Relaxed structures: Cu2Sb3

Films of Cu2Sb3 were cut with (10-10), (11-20) or (10-11) faces. Each has the bulk's composition, and bare surfaces. The in-plane lattice was held at the bulk's, and all atoms relaxed.

Cu2Sb3 (R-3c), relaxed in r2SCAN:
{"group": "R-3c", "cell": {"a": 7.052, "c": 15.033}, "sites": [["Cu", "12c", 0, 0, 0.1647], ["Sb", "18e", 0, 0.341, 0.25]]}

The (10-10) surface of Cu2Sb3 (R-3c), 8.1 Å film, relaxed in PBEsol:
40
Lattice="6.9958 0 0 0 14.8923 0 0 0 19.1688" pbc="T T F"
Sb 1.781 1.705 6.177
Sb 5.215 9.151 6.177
Sb 6.291 3.632 6.566
Sb 0.705 11.078 6.566
Sb 1.192 6.78 6.962
Sb 5.804 14.226 6.962
Cu 3.819 2.96 7.125
Cu 3.177 10.406 7.125
Cu 3.502 0.394 7.648
Cu 3.494 7.841 7.648
Cu 0.993 0.159 8.134
Sb 4.314 5.419 8.147
Cu 6.003 7.606 8.134
Sb 2.682 12.865 8.147
Cu 6.947 5.276 8.609
Cu 0.049 12.722 8.609
Sb 5.607 1.703 8.689
Sb 1.741 3.448 8.67
Sb 1.389 9.149 8.689
Sb 5.255 10.894 8.67
Sb 2.109 0.779 10.48
Sb 1.757 6.48 10.499
Sb 4.887 8.225 10.48
Sb 5.239 13.926 10.499
Cu 3.547 4.652 10.56
Cu 3.449 12.098 10.56
Cu 4.491 2.323 11.035
Sb 6.18 4.51 11.022
Cu 2.505 9.769 11.035
Sb 0.816 11.956 11.022
Cu 0.004 2.088 11.521
Cu 6.992 9.534 11.521
Cu 6.675 6.969 12.043
Cu 0.321 14.415 12.043
Sb 2.306 3.148 12.207
Sb 4.689 10.594 12.207
Sb 4.203 6.296 12.603
Sb 2.793 13.742 12.603
Sb 5.279 0.777 12.992
Sb 1.717 8.223 12.992

The (11-20) surface of Cu2Sb3 (R-3c), 14.0 Å film, relaxed in PBEsol:
40
Lattice="6.3997 0 0 -1.2479 9.399 0 0 0 25.8894" pbc="T T F"
Sb 0.48 5.538 6.719
Sb 4.048 8.56 6.719
Sb 2.888 2.35 6.78
Cu 5.143 1.45 7.832
Cu 0.632 3.249 7.832
Cu 4.572 6.239 7.804
Cu -0.044 7.86 7.804
Sb 1.179 0.825 8.615
Sb 4.597 3.875 8.615
Sb 2.264 7.049 8.624
Sb 4.331 0.775 10.199
Sb 1.445 3.924 10.199
Sb -0.936 7.049 10.284
Cu 1.939 1.51 11.121
Cu 3.836 3.19 11.121
Cu 1.328 6.214 11.258
Cu 3.2 7.885 11.258
Sb -0.312 2.35 12.196
Sb 3.715 5.477 12.241
Sb 0.813 8.621 12.241
Sb 0.515 5.477 13.649
Sb 4.012 8.621 13.649
Sb 2.888 2.35 13.694
Cu 4.528 6.214 14.631
Cu 0 7.885 14.631
Cu 5.139 1.51 14.768
Cu 0.636 3.19 14.768
Sb 2.264 7.049 15.606
Sb 1.131 0.775 15.691
Sb 4.645 3.924 15.691
Sb 4.379 0.825 17.274
Sb 1.397 3.875 17.274
Sb -0.936 7.049 17.266
Cu 1.944 1.45 18.058
Cu 3.832 3.249 18.058
Cu 1.372 6.239 18.085
Cu 3.156 7.86 18.085
Sb -0.312 2.35 19.109
Sb 3.679 5.538 19.17
Sb 0.848 8.56 19.17

The (11-20) surface of Cu2Sb3 (R-3c), 14.0 Å film, relaxed in r2SCAN (doubtful: this method may have relaxed the cell to another structure than the given one):
40
Lattice="6.4564 0.0047 0 -1.2522 9.4786 0 0 0 25.8894" pbc="T T F"
Sb 2.915 2.372 6.341
Sb 0.462 5.607 6.313
Sb 4.117 8.616 6.313
Cu 5.14 1.379 7.598
Cu 0.69 3.365 7.598
Cu 4.662 6.286 7.576
Cu -0.084 7.937 7.576
Sb 2.289 7.111 8.057
Sb 1.209 0.896 8.186
Sb 4.621 3.848 8.186
Sb 4.393 0.77 10.093
Sb 1.437 3.974 10.093
Sb -0.939 7.109 10.216
Cu 1.933 1.481 10.745
Cu 3.897 3.263 10.745
Cu 1.295 6.211 11.36
Cu 3.283 8.012 11.36
Sb -0.313 2.37 11.881
Sb 3.763 5.51 12.021
Sb 0.815 8.713 12.021
Sb 0.535 5.507 13.869
Sb 4.043 8.715 13.869
Sb 2.915 2.372 14.009
Cu 4.524 6.213 14.53
Cu 0.055 8.009 14.53
Cu 5.161 1.483 15.145
Cu 0.669 3.261 15.145
Sb 2.289 7.111 15.673
Sb 1.165 0.768 15.796
Sb 4.666 3.976 15.796
Sb 4.438 0.898 17.704
Sb 1.393 3.846 17.704
Sb -0.939 7.109 17.832
Cu 1.912 1.377 18.292
Cu 3.919 3.367 18.292
Cu 1.434 6.283 18.313
Cu 3.144 7.939 18.313
Sb -0.313 2.37 19.549
Sb 3.69 5.609 19.576
Sb 0.888 8.613 19.576

The (10-11) surface of Cu2Sb3 (R-3c), 14.0 Å film, relaxed in PBEsol:
25
Lattice="6.3997 0 0 -2.5759 5.8584 0 0 0 25.9925" pbc="T T F"
Sb 2.411 1.176 6.821
Cu -0.703 4.519 7.135
Sb 5.373 1.93 7.324
Cu 1.282 3.232 7.913
Sb 3.398 4.713 8.156
Sb 0.389 5.465 9.301
Cu 5.182 0.878 9.736
Sb 1.015 2.181 10.255
Cu -1.859 5.377 10.559
Sb 4.138 2.849 11.002
Sb 2.385 5.524 12.212
Cu 1.918 2.969 12.564
Sb 1.546 0.236 12.996
Cu 3.898 1.677 13.428
Sb -0.351 3.132 13.78
Sb 2.895 3.661 14.99
Cu -1.353 5.047 15.433
Sb 3.54 0.533 15.738
Cu 0.67 3.823 16.257
Sb 0.399 1.282 16.691
Sb -1.501 3.733 17.836
Cu 4.394 1.2 18.08
Sb 1.556 4.421 18.668
Cu 3.796 5.76 18.858
Sb 2.058 1.406 19.171

The (10-11) surface of Cu2Sb3 (R-3c), 14.0 Å film, relaxed in r2SCAN:
25
Lattice="6.4564 -0.0037 0 -2.6021 5.9088 0 0 0 25.9925" pbc="T T F"
Sb 2.563 1.14 6.782
Cu -0.665 4.496 7.108
Sb 5.436 1.88 7.283
Cu 1.38 3.204 7.863
Sb 3.438 4.887 7.961
Sb 0.457 5.418 9.243
Cu 5.274 0.877 9.725
Sb 1.147 2.153 10.242
Cu -1.848 5.359 10.447
Sb 4.099 2.811 10.945
Sb 2.498 5.588 12.189
Cu 1.92 3.018 12.607
Sb 1.5 0.146 12.996
Cu 3.96 1.687 13.385
Sb -0.377 3.254 13.803
Sb 2.893 3.598 15.048
Cu -1.439 5.092 15.545
Sb 3.479 0.631 15.75
Cu 0.65 3.895 16.267
Sb 0.289 1.317 16.75
Sb -1.397 3.832 18.031
Cu 4.347 1.267 18.13
Sb 1.503 4.447 18.71
Cu 3.751 5.824 18.884
Sb 1.982 1.519 19.21
